Relaxed structures: Cs3RbHg2Sn2

In Cs3RbHg2Sn2, one Rb atom in 4 was replaced by K, Sr or Ba. All runs used one cell of 32 atoms, in which the atoms and the lattice relaxed.

Cs3RbHg2Sn2 (Pm), relaxed in r2SCAN (our DFT code):
{"group": "Pm", "cell": {"a": 7.087, "b": 7.208, "c": 7.535, "beta": 108.88}, "sites": [["Cs", "1a", 0.0102, 0, 0.9919], ["Cs", "1a", 0.6629, 0, 0.3124], ["Cs", "1b", 0.9572, 0.5, 0.6604], ["Hg", "2c", 0.4859, 0.2495, 0.8184], ["Rb", "1b", 0.2933, 0.5, 0.3324], ["Sn", "1a", 0.2468, 0, 0.5664], ["Sn", "1b", 0.7039, 0.5, 0.0843]]}

Cs3RbHg2Sn2 (Pm), relaxed in r2SCAN+D3(BJ)-ATM (our DFT code):
{"group": "Pm", "cell": {"a": 7.024, "b": 7.111, "c": 7.501, "beta": 108.64}, "sites": [["Cs", "1a", 0.0135, 0, 0.9931], ["Cs", "1a", 0.6636, 0, 0.3134], ["Cs", "1b", 0.9539, 0.5, 0.6588], ["Hg", "2c", 0.486, 0.2494, 0.8185], ["Rb", "1b", 0.2924, 0.5, 0.3318], ["Sn", "1a", 0.2447, 0, 0.5639], ["Sn", "1b", 0.7061, 0.5, 0.0867]]}

Cs3RbHg2Sn2 (Pm), relaxed in HSE06 (our DFT code):
{"group": "Pm", "cell": {"a": 7.242, "b": 7.215, "c": 7.491, "beta": 108.27}, "sites": [["Cs", "1a", 0.3373, 0, 0.675], ["Cs", "1a", 0.9937, 0, 0.0017], ["Cs", "1b", 0.0411, 0.5, 0.3491], ["Hg", "2c", 0.5171, 0.2496, 0.1798], ["Rb", "1b", 0.7014, 0.5, 0.6801], ["Sn", "1a", 0.7572, 0, 0.4272], ["Sn", "1b", 0.2891, 0.5, 0.9226]]}

Cs3RbHg2Sn2 (Pm), relaxed in HSEsol (VASP):
{"group": "Pm", "cell": {"a": 7.092, "b": 7.033, "c": 7.385, "beta": 108.28}, "sites": [["Cs", "1a", 0.3377, 0, 0.6784], ["Cs", "1a", 0.9941, 0, 0.003], ["Cs", "1b", 0.0409, 0.5, 0.3476], ["Hg", "2c", 0.516, 0.2494, 0.1803], ["Rb", "1b", 0.7019, 0.5, 0.6765], ["Sn", "1a", 0.7599, 0, 0.431], ["Sn", "1b", 0.2874, 0.5, 0.9183]]}

K substituting for Rb in Cs3RbHg2Sn2 (Pm), 1 in 4, relaxed in r2SCAN (our DFT code):
32
Lattice="-4.728 7.1817 -7.0699 4.728 7.1817 7.0699 9.3431 0 -7.3499" pbc="T T T"
Sn 5.053 7.218 -10.378
Hg 6.18 5.413 -8.613
Hg 6.152 8.996 -8.58
Cs 2.416 7.187 -7.273
Cs -4.577 7.195 -7.129
Sn 7.06 3.591 -6.719
Sn 7.054 10.773 -6.664
Cs 6.28 7.18 -5.09
K 10.603 3.591 -4.987
Rb 10.623 10.773 -4.974
Cs -0.774 7.185 -4.91
Rb 3.591 3.591 -4.841
Rb 3.573 10.773 -4.83
Sn 9.781 7.146 -3.308
Sn 2.773 7.187 -3.185
Cs 7.477 3.591 -2.588
Cs 7.498 10.773 -2.575
Cs 0.466 3.591 -2.44
Cs 0.425 10.773 -2.438
Hg 10.88 5.367 -1.51
Hg 10.908 8.95 -1.543
Hg 3.818 1.786 -1.366
Hg 3.818 5.395 -1.366
Hg 3.84 8.976 -1.375
Hg 3.84 12.57 -1.375
Cs 7.144 7.177 -0.203
Cs 0.151 7.168 -0.059
Sn 4.739 10.773 0.525
Sn 4.652 3.591 0.557
Cs 11.008 7.184 1.98
Cs 3.954 7.179 2.16
Sn 7.501 7.177 3.885

K substituting for Rb in Cs3RbHg2Sn2 (Pm), 1 in 4, relaxed in PBEsol (our DFT code):
32
Lattice="-4.7786 7.0165 -6.9539 4.7786 7.0165 6.9539 9.2349 0 -7.09" pbc="T T T"
Sn 4.856 7.047 -10.085
Hg 6.068 5.288 -8.35
Hg 6.044 8.788 -8.324
Cs 2.288 7.021 -7.061
Cs -4.669 7.035 -6.985
Sn 7.038 3.508 -6.48
Sn 7.037 10.525 -6.434
Rb 3.587 3.508 -4.764
K 10.579 3.508 -4.81
Cs 6.169 7.017 -4.844
Rb 3.572 10.525 -4.758
Rb 10.591 10.525 -4.825
Cs -0.86 7.021 -4.744
Sn 2.65 7.025 -3.091
Sn 9.634 6.985 -3.131
Cs 7.455 3.508 -2.485
Cs 7.479 10.525 -2.474
Cs 0.473 3.508 -2.414
Cs 0.439 10.525 -2.407
Hg 10.822 5.245 -1.37
Hg 10.846 8.745 -1.396
Hg 3.785 1.742 -1.304
Hg 3.785 5.274 -1.304
Hg 3.808 8.769 -1.311
Hg 3.808 12.28 -1.311
Cs 7.067 7.012 -0.107
Cs 0.11 6.998 -0.031
Sn 4.709 3.508 0.595
Sn 4.797 10.525 0.565
Cs 10.948 7.016 2.11
Cs 3.919 7.012 2.21
Sn 7.428 7.008 3.863

K substituting for Rb in Cs3RbHg2Sn2 (Pm), 1 in 4, relaxed in r2SCAN+D3(BJ)-ATM (our DFT code):
32
Lattice="-4.7029 7.0937 -7.0475 4.7029 7.0937 7.0475 9.256 0 -7.3015" pbc="T T T"
Sn 4.981 7.132 -10.339
Hg 6.117 5.35 -8.564
Hg 6.089 8.886 -8.532
Cs 2.397 7.099 -7.229
Cs -4.541 7.106 -7.097
Sn 7.007 3.547 -6.665
Sn 7 10.641 -6.607
Cs 6.218 7.092 -5.044
K 10.504 3.547 -4.949
Cs -0.779 7.093 -4.881
Rb 10.53 10.641 -4.94
Rb 3.553 3.547 -4.826
Rb 3.533 10.641 -4.817
Sn 9.684 7.056 -3.292
Sn 2.73 7.099 -3.182
Cs 7.396 3.547 -2.57
Cs 7.426 10.641 -2.556
Cs 0.451 3.547 -2.438
Cs 0.409 10.641 -2.435
Hg 10.792 5.301 -1.484
Hg 10.82 8.838 -1.516
Hg 3.789 1.763 -1.356
Hg 3.789 5.33 -1.356
Hg 3.81 8.865 -1.365
Hg 3.81 12.417 -1.365
Cs 7.1 7.088 -0.182
Cs 0.162 7.081 -0.049
Sn 4.715 10.641 0.544
Sn 4.624 3.547 0.577
Cs 10.921 7.095 2.003
Cs 3.923 7.095 2.167
Sn 7.432 7.089 3.865

K substituting for Rb in Cs3RbHg2Sn2 (Pm), 1 in 4, relaxed in HSE06 (our DFT code):
32
Lattice="-4.9321 7.199 -7.0766 4.9321 7.199 7.0766 9.4995 0 -7.1917" pbc="T T T"
Sn 5.006 7.231 -10.194
Hg 6.208 5.421 -8.467
Hg 6.193 9.016 -8.441
Cs -4.852 7.223 -7.084
Cs 2.321 7.204 -7.149
Sn 7.245 3.599 -6.64
Sn 7.24 10.798 -6.592
Rb 3.708 3.599 -4.879
K 10.925 3.599 -4.931
Cs 6.334 7.202 -4.871
Rb 3.693 10.798 -4.861
Rb 10.92 10.798 -4.935
Cs -0.899 7.208 -4.783
Sn 2.739 7.208 -3.081
Sn 9.938 7.167 -3.118
Cs 0.51 3.599 -2.483
Cs 7.713 3.599 -2.545
Cs 0.471 10.798 -2.473
Cs 7.726 10.798 -2.532
Hg 11.125 5.382 -1.365
Hg 11.14 8.977 -1.391
Hg 3.874 1.79 -1.308
Hg 3.874 5.409 -1.308
Hg 3.901 8.999 -1.314
Hg 3.901 12.598 -1.314
Cs 7.253 7.194 -0.072
Cs 0.08 7.175 -0.007
Sn 4.864 3.599 0.548
Sn 4.953 10.798 0.519
Cs 11.266 7.196 2.205
Cs 4.033 7.19 2.294
Sn 7.671 7.189 3.996

K substituting for Rb in Cs3RbHg2Sn2 (Pm), 1 in 4, relaxed in HSEsol (VASP):
32
Lattice="-4.8179 7.0159 -6.9799 4.8179 7.0159 6.9799 9.3053 0 -7.1122" pbc="T T T"
Sn 4.903 7.053 -10.097
Hg 6.096 5.29 -8.372
Hg 6.08 8.789 -8.342
Cs 2.288 7.022 -7.069
Cs -4.73 7.033 -6.997
Sn 7.093 3.508 -6.537
Sn 7.099 10.524 -6.483
Rb 3.617 3.508 -4.79
K 10.673 3.508 -4.846
Cs 6.215 7.017 -4.844
Rb 3.607 10.524 -4.781
Rb 10.679 10.524 -4.85
Cs -0.865 7.022 -4.748
Sn 2.679 7.026 -3.075
Sn 9.721 6.979 -3.117
Cs 7.53 3.508 -2.514
Cs 7.556 10.524 -2.499
Cs 0.491 3.508 -2.445
Cs 0.457 10.524 -2.438
Hg 10.898 5.243 -1.363
Hg 10.914 8.742 -1.392
Hg 3.801 1.742 -1.3
Hg 3.801 5.273 -1.3
Hg 3.828 8.769 -1.306
Hg 3.828 12.279 -1.306
Cs 7.106 7.009 -0.089
Cs 0.088 6.998 -0.017
Sn 4.845 10.524 0.536
Sn 4.758 3.508 0.564
Cs 11.033 7.015 2.136
Cs 3.953 7.01 2.232
Sn 7.497 7.006 3.905

Sr substituting for Rb in Cs3RbHg2Sn2 (Pm), 1 in 4, relaxed in r2SCAN (our DFT code):
32
Lattice="-4.556 6.9603 -7.2927 4.556 6.9603 7.2927 9.1595 0 -7.6751" pbc="T T T"
Sn 5.125 7.17 -10.955
Hg 6.145 5.353 -9.077
Hg 6.008 8.823 -8.921
Cs 2.609 6.951 -7.576
Cs -4.315 6.93 -7.393
Sn 6.903 3.48 -7.114
Sn 6.821 10.44 -6.829
Cs 6.259 6.925 -5.354
Rb 10.354 10.44 -5.224
Rb 3.484 3.48 -5.073
Sr 10.153 3.48 -5.064
Cs -0.58 6.891 -5.103
Rb 3.407 10.44 -4.923
Sn 9.681 6.751 -3.663
Sn 2.87 6.896 -3.356
Cs 7.287 10.44 -2.761
Cs 0.404 3.48 -2.561
Cs 6.905 3.48 -2.566
Cs 0.322 10.44 -2.466
Hg 10.701 8.567 -1.784
Hg 10.564 5.097 -1.629
Hg 3.831 8.668 -1.474
Hg 3.831 12.213 -1.474
Hg 3.62 1.722 -1.291
Hg 3.62 5.238 -1.291
Cs 7.165 6.97 -0.283
Cs 0.241 6.991 -0.1
Sn 4.625 10.44 0.485
Sn 4.121 3.48 0.805
Cs 10.815 6.996 1.939
Cs 3.976 7.03 2.19
Sn 7.426 7.024 3.937

Sr substituting for Rb in Cs3RbHg2Sn2 (Pm), 1 in 4, relaxed in PBEsol (our DFT code):
32
Lattice="-4.6213 6.8016 -7.1621 4.6213 6.8016 7.1621 9.038 0 -7.3798" pbc="T T T"
Sn 4.898 6.982 -10.623
Hg 6.007 5.233 -8.751
Hg 5.885 8.611 -8.631
Cs 2.464 6.782 -7.334
Cs -4.413 6.791 -7.231
Sn 6.868 3.401 -6.821
Sn 6.831 10.202 -6.591
Cs 6.134 6.777 -5.091
Rb 10.321 10.202 -5.023
Rb 3.469 3.401 -4.943
Cs -0.683 6.738 -4.94
Rb 3.403 10.202 -4.862
Sr 10.098 3.401 -4.811
Sn 9.519 6.621 -3.461
Sn 2.721 6.769 -3.263
Cs 7.256 10.202 -2.641
Cs 0.408 3.401 -2.515
Cs 6.874 3.401 -2.443
Cs 0.341 10.202 -2.439
Hg 10.628 8.37 -1.589
Hg 10.507 4.992 -1.469
Hg 3.802 8.477 -1.399
Hg 3.802 11.928 -1.399
Hg 3.6 1.672 -1.249
Hg 3.6 5.13 -1.249
Cs 7.085 6.821 -0.172
Cs 0.208 6.812 -0.069
Sn 4.704 10.202 0.54
Sn 4.187 3.401 0.831
Cs 10.755 6.826 2.071
Cs 3.938 6.865 2.222
Sn 7.342 6.835 3.899

Sr substituting for Rb in Cs3RbHg2Sn2 (Pm), 1 in 4, relaxed in r2SCAN+D3(BJ)-ATM (our DFT code):
32
Lattice="-4.5531 6.8793 -7.2538 4.5531 6.8793 7.2538 9.0809 0 -7.5887" pbc="T T T"
Sn 5.021 7.07 -10.857
Hg 6.088 5.288 -8.981
Hg 5.945 8.71 -8.837
Cs 2.553 6.875 -7.494
Cs -4.309 6.84 -7.339
Sn 6.884 3.44 -7.022
Sn 6.791 10.319 -6.76
Cs 6.186 6.848 -5.28
Rb 10.288 10.319 -5.162
Rb 3.473 3.44 -5.042
Sr 10.079 3.44 -5.009
Cs -0.611 6.805 -5.04
Rb 3.373 10.319 -4.916
Sn 9.574 6.688 -3.603
Sn 2.812 6.825 -3.336
Cs 7.235 10.319 -2.729
Cs 0.402 3.44 -2.563
Cs 6.86 3.44 -2.534
Cs 0.327 10.319 -2.459
Hg 10.641 8.471 -1.728
Hg 10.499 5.049 -1.584
Hg 3.806 8.571 -1.453
Hg 3.806 12.067 -1.453
Hg 3.598 1.698 -1.278
Hg 3.598 5.181 -1.278
Cs 7.106 6.884 -0.241
Cs 0.245 6.919 -0.086
Sn 4.626 10.319 0.511
Sn 4.13 3.44 0.818
Cs 10.74 6.911 1.974
Cs 3.942 6.954 2.214
Sn 7.365 6.933 3.917

Sr substituting for Rb in Cs3RbHg2Sn2 (Pm), 1 in 4, relaxed in HSE06 (our DFT code):
32
Lattice="-4.7764 6.9689 -7.2875 4.7764 6.9689 7.2875 9.2929 0 -7.4762" pbc="T T T"
Sn 5.027 7.182 -10.73
Hg 6.161 5.351 -8.908
Hg 6.056 8.828 -8.742
Cs 2.499 6.938 -7.423
Cs -4.595 6.97 -7.341
Sn 7.037 3.484 -6.977
Sn 7.039 10.453 -6.721
Rb 10.633 10.453 -5.151
Cs 6.31 6.947 -5.131
Rb 3.563 3.484 -5.038
Cs -0.727 6.911 -4.98
Sr 10.426 3.484 -4.877
Rb 3.537 10.453 -4.93
Sn 9.803 6.756 -3.442
Sn 2.809 6.941 -3.258
Cs 7.521 10.453 -2.692
Cs 0.425 3.484 -2.574
Cs 7.09 3.484 -2.482
Cs 0.356 10.453 -2.499
Hg 10.937 8.587 -1.621
Hg 10.833 5.11 -1.455
Hg 3.9 8.692 -1.407
Hg 3.9 12.215 -1.407
Hg 3.665 1.716 -1.25
Hg 3.665 5.253 -1.25
Cs 0.182 6.967 -0.054
Cs 7.276 6.999 -0.136
Sn 4.871 10.453 0.497
Sn 4.295 3.484 0.808
Cs 11.086 6.991 2.157
Cs 4.049 7.026 2.308
Sn 7.585 6.997 4.03

Ba substituting for Rb in Cs3RbHg2Sn2 (Pm), 1 in 4, relaxed in r2SCAN (our DFT code):
32
Lattice="-4.5734 7.006 -7.2914 4.5734 7.006 7.2914 9.1805 0 -7.6651" pbc="T T T"
Sn 5.151 7.169 -10.915
Hg 6.103 5.368 -9.005
Hg 6.024 8.878 -8.913
Cs 2.609 7.002 -7.572
Sn 6.938 3.503 -7.088
Sn 6.846 10.509 -6.833
Cs 6.263 6.992 -5.315
Rb 10.387 10.509 -5.195
Rb 3.502 3.503 -5.071
Ba 10.146 3.503 -5.065
Cs -0.583 6.939 -5.139
Rb 3.426 10.509 -4.937
Sn 9.725 6.843 -3.624
Sn 2.847 6.951 -3.345
Cs 7.306 10.509 -2.739
Cs 0.405 3.503 -2.572
Cs 6.941 3.503 -2.541
Cs 0.342 10.509 -2.481
Hg 10.676 8.644 -1.714
Hg 10.597 5.134 -1.621
Hg 3.835 8.728 -1.479
Hg 3.835 12.29 -1.479
Hg 3.652 1.739 -1.32
Hg 3.652 5.267 -1.32
Cs 7.182 7.01 -0.281
Cs 0.212 7.054 -0.116
Cs 0.212 13.964 -0.116
Sn 4.628 10.509 0.477
Sn 4.243 3.503 0.747
Cs 10.836 7.02 1.976
Cs 3.99 7.073 2.153
Sn 7.42 7.061 3.946

Ba substituting for Rb in Cs3RbHg2Sn2 (Pm), 1 in 4, relaxed in PBEsol (our DFT code):
32
Lattice="-4.6403 6.8359 -7.1596 4.6403 6.8359 7.1596 9.061 0 -7.3674" pbc="T T T"
Sn 4.922 6.98 -10.582
Hg 5.964 5.236 -8.683
Hg 5.903 8.652 -8.618
Cs 2.462 6.83 -7.327
Cs -4.464 6.806 -7.24
Sn 6.925 3.418 -6.803
Sn 6.858 10.254 -6.59
Rb 3.495 3.418 -4.951
Cs -0.686 6.776 -4.965
Cs 6.137 6.83 -5.049
Rb 10.36 10.254 -4.995
Rb 3.426 10.254 -4.861
Ba 10.082 3.418 -4.826
Sn 9.562 6.692 -3.422
Sn 2.702 6.81 -3.249
Cs 7.279 10.254 -2.62
Cs 0.423 3.418 -2.53
Cs 0.353 10.254 -2.459
Cs 6.904 3.418 -2.434
Hg 10.543 5.02 -1.458
Hg 10.604 8.436 -1.523
Hg 3.811 8.523 -1.405
Hg 3.811 11.984 -1.405
Hg 3.625 1.685 -1.267
Hg 3.625 5.151 -1.267
Cs 7.103 6.842 -0.168
Cs 0.176 6.865 -0.08
Sn 4.716 10.254 0.534
Sn 4.297 3.418 0.782
Cs 10.778 6.841 2.11
Cs 3.955 6.896 2.195
Sn 7.342 6.862 3.911

Ba substituting for Rb in Cs3RbHg2Sn2 (Pm), 1 in 4, relaxed in r2SCAN+D3(BJ)-ATM (our DFT code):
32
Lattice="-4.5843 6.9186 -7.2529 4.5843 6.9186 7.2529 9.1046 0 -7.5633" pbc="T T T"
Sn 5.038 7.063 -10.805
Hg 6.038 5.297 -8.896
Hg 5.96 8.755 -8.818
Cs 2.548 6.924 -7.481
Sn 6.913 3.459 -6.982
Sn 6.822 10.378 -6.755
Cs 6.189 6.907 -5.223
Cs -0.622 6.848 -5.07
Rb 10.33 10.378 -5.122
Rb 3.484 3.459 -5.036
Ba 10.095 3.459 -4.998
Rb 3.401 10.378 -4.919
Sn 9.622 6.774 -3.552
Sn 2.78 6.873 -3.317
Cs 7.263 10.378 -2.699
Cs 0.397 3.459 -2.572
Cs 6.909 3.459 -2.519
Cs 0.347 10.378 -2.475
Hg 10.544 5.082 -1.565
Hg 10.623 8.54 -1.644
Hg 3.817 8.621 -1.456
Hg 3.817 12.134 -1.456
Hg 3.628 1.713 -1.299
Hg 3.628 5.206 -1.299
Cs 7.132 6.913 -0.228
Cs 0.209 6.971 -0.095
Cs 0.209 13.785 -0.095
Sn 4.643 10.378 0.503
Sn 4.269 3.459 0.761
Cs 10.774 6.93 2.03
Cs 3.963 6.989 2.183
Sn 7.365 6.964 3.936

Ba substituting for Rb in Cs3RbHg2Sn2 (Pm), 1 in 4, relaxed in HSE06 (our DFT code):
32
Lattice="-4.7838 7.0091 -7.2827 4.7838 7.0091 7.2827 9.3173 0 -7.4769" pbc="T T T"
Sn 5.054 7.179 -10.698
Hg 6.14 5.368 -8.848
Hg 6.072 8.876 -8.744
Cs 2.504 6.982 -7.421
Sn 7.095 3.505 -6.968
Sn 7.065 10.514 -6.735
Rb 3.591 3.505 -5.052
Cs 6.319 7.004 -5.105
Rb 10.665 10.514 -5.126
Cs -0.723 6.952 -5
Rb 3.55 10.514 -4.953
Ba 10.387 3.505 -4.922
Sn 9.838 6.839 -3.415
Sn 2.8 6.984 -3.25
Cs 7.534 10.514 -2.678
Cs 0.441 3.505 -2.589
Cs 7.111 3.505 -2.458
Cs 0.376 10.514 -2.518
Hg 10.924 8.651 -1.565
Hg 10.855 5.142 -1.461
Hg 3.903 8.745 -1.414
Hg 3.903 12.282 -1.414
Hg 3.696 1.732 -1.27
Hg 3.696 5.277 -1.27
Cs 0.156 7.046 -0.074
Cs 7.287 7.036 -0.138
Cs 0.156 13.982 -0.074
Sn 4.872 10.514 0.489
Sn 4.406 3.505 0.76
Cs 11.102 7.015 2.178
Cs 4.061 7.066 2.282
Sn 7.584 7.035 4.033
